Relaxed structures: V4Zn5

The amount of In in V4Zn5 was varied, by putting it in place of one Zn atom (8-fold site) in cells of 27, 18 and 9 atoms. In each cell the atoms and the lattice relaxed.

In substituting for Zn (8-fold site) in V4Zn5 (I4/mmm), 6.67% In, relaxed in PBEsol (Quantum ESPRESSO):
{"group": "I4/mmm", "cell": {"a": 8.768, "c": 9.542}, "sites": [["In", "2a", 0, 0, 0], ["V", "8i", 0, 0.3429, 0], ["V", "16n", 0, 0.3435, 0.3346], ["Zn", "4e", 0, 0, 0.3359], ["Zn", "8h", 0.1699, 0.1699, 0.5], ["Zn", "16m", 0.1734, 0.1734, 0.1709]]}

In substituting for Zn (8-fold site) in V4Zn5 (I4/mmm), 10% In, relaxed in PBEsol (Quantum ESPRESSO):
{"group": "C2/m", "cell": {"a": 9.351, "b": 8.788, "c": 6.389, "beta": 109.87}, "sites": [["In", "2a", 0, 0, 0], ["V", "4g", 0, 0.3423, 0], ["V", "4h", 0, 0.3449, 0.5], ["V", "4i", 0.1542, 0.5, 0.3258], ["V", "4i", 0.1585, 0.5, 0.8311], ["Zn", "2c", 0, 0, 0.5], ["Zn", "8j", 0.1712, 0.1705, 0.3469], ["Zn", "8j", 0.1761, 0.1766, 0.8278]]}

In substituting for Zn (8-fold site) in V4Zn5 (I4/mmm), 20% In, relaxed in PBEsol (Quantum ESPRESSO):
{"group": "I4/mmm", "cell": {"a": 8.823, "c": 3.258}, "sites": [["In", "2a", 0, 0, 0], ["V", "8i", 0, 0.344, 0], ["Zn", "8h", 0.1771, 0.1771, 0.5]]}
